ZrNb2C2 (R-3m)

This crystal was built from TaNb2C2 (R-3m) by replacing Ta by Zr.

Method
The DFT code relaxed the cell in r2SCAN, with the DFT code's soft PAW datasets, plane waves to 500 eV, Gaussian smearing of 0.1 eV. A copy was also relaxed with PBEsol.

Computing times, on virtual CPUs of a shared AMD EPYC server
Method | k-points | One run
r2SCAN | 13×13×13 | 67 s on 1 CPU
PBEsol | 13×13×13 | 44 s on 1 CPU
r2SCAN+D3(BJ)+SOC | 13×13×13 | 83 s on 2 CPUs
HSE06 | 11×11×11 | 31 s on 8 CPUs
HSE03 | 11×11×11 | 23 s on 8 CPUs
PBEsol+DMFT (w2dynamics) | 14×14×14 | not given
One run is the wall time to compute the 5-atom cell from scratch, at fixed geometry with those k-points, plus any analysis of its bands, orbitals and charges, which differs between methods. DMFT's k-points and times are for primitive cells, which can have fewer atoms, and one run covers its bands and all the iterations of its loop.

The formation energy's elemental references include diamond-cubic C. The plasma energy is the unscreened one, from the bands' slopes on the Fermi surface, which was sampled on a fine grid of its own, and not on the k-mesh. It is not the plasmon's energy, which is shifted by transitions between bands. Among metals that have been measured, Drude fits to optical data mostly come within 10% of such values for simple and noble metals. They are up to about 40% lower for transition metals and their compounds, and lower still for strongly correlated ones. The mean over directions is a root mean square. The resistivity is only the part that phonons cause in a perfect, ordered crystal, by the Boltzmann equation with harmonic phonons and no thermal expansion. In tests, half of 74 compounds measured 1.1 to 2 times r2SCAN's value, or 1.2 to 2.1 times PBEsol's, in part from their defects. A quarter measured more, carbides often several times as much, and a few about a third less than was computed. The mean over directions is the inverse of the mean conductivity, and is near a polycrystal's value.

Structure
The crystal is trigonal (R-3m). Its primitive cell in JSON:
{"lattice_angstrom": [[1.6047, 2.7794, 0.0], [-1.6047, 2.7794, 0.0], [0.0, -1.853, 7.6803]], "species": ["C", "C", "Nb", "Nb", "Zr"], "fractional": [[0.3961, 0.3961, 0.1884], [0.6039, 0.6039, 0.8116], [0.2204, 0.2204, 0.6613], [0.7796, 0.7796, 0.3387], [0.0, 0.0, 0.0]]}

Properties
Property | Method and value
Formation energy (eV/atom) | r2SCAN gives −0.804, PBEsol gives −0.715
Volume per atom (Å³) | r2SCAN gives 13.70, PBEsol gives 13.38
Resistivity from phonons at 300 K (mean over directions), in μΩ cm | r2SCAN gives 18.0, PBEsol gives 21.8
Drude plasma energy (mean over directions), in eV | r2SCAN gives 3.63, PBEsol gives 3.28

It has no band gap in r2SCAN, and the states at the Fermi level are mainly Nb d. It has none in HSE06 or HSE03 either. Dynamical mean-field theory (PBEsol+DMFT in w2dynamics; U = 3 eV and J = 0.48 eV on Nb d) describes the paramagnet at 600 K. Such results depend on U and J. The paramagnet is a Fermi liquid. It has a mass enhancement of 1.1 and no large unscreened d moment.

Stability
At 0 K, r2SCAN finds no imaginary vibration in a supercell of 625 atoms.